Crystal record: ScAuZr2O6 (I-42m)

This crystal was built from ScAgTi2O6 (I-42m; itself made from CaTiO3 by substitution) by replacing Ti by Zr, then replacing Ag by Au.

VASP relaxed the cell in PBEsol, with PBE PAW potentials (O, Sc_sv, Zr_sv, Au), a 520 eV cutoff, Gaussian smearing of 0.02 eV. That geometry also served for r2SCAN (VASP). A copy was also relaxed with the machine-learned potential SevenNet-l3i5.

Computing times, on virtual CPUs of a shared server
Method | k-points | One run
PBEsol (VASP) | 6×6×6 | 2.1 min on 1 CPU
r2SCAN (VASP) | 6×6×6 | 11 min on 2 CPUs
SevenNet-l3i5 | n/a | under 1 s on 1 CPU
One run is the wall time to compute the 10-atom cell from scratch, at fixed geometry with those k-points, plus any analysis of its bands, orbitals and charges, which differs between methods.

A machine-learned potential finds that this structure, once disturbed, distorts and gains at least 175 meV per atom.

Band gap (eV): PBEsol gives 0.00, r2SCAN gives 0.28
Formation energy (eV/atom): PBEsol gives −2.668, SevenNet-l3i5 gives −2.562
Volume per atom (Å³): PBEsol gives 12.43, SevenNet-l3i5 gives 13.04

It has no band gap in PBEsol.

At 0 K, SevenNet-l3i5 finds it unstable, with imaginary vibration at the zone centre (down to 224i cm⁻¹).

data_ScAuZr2O6
_symmetry_space_group_name_H-M 'I-42m'
_symmetry_Int_Tables_number 121
_cell_length_a 5.446
_cell_length_b 5.446
_cell_length_c 8.382
_cell_angle_alpha 90
_cell_angle_beta 90
_cell_angle_gamma 90
loop_
_atom_site_label
_atom_site_fract_x
_atom_site_fract_y
_atom_site_fract_z
O1 0.3348 0.3348 0.2997
O2 0 0.5 0
Sc1 0 0 0
Zr1 0 0.5 0.25
Au1 0 0 0.5

Sc has 4 O at 2.11 Å.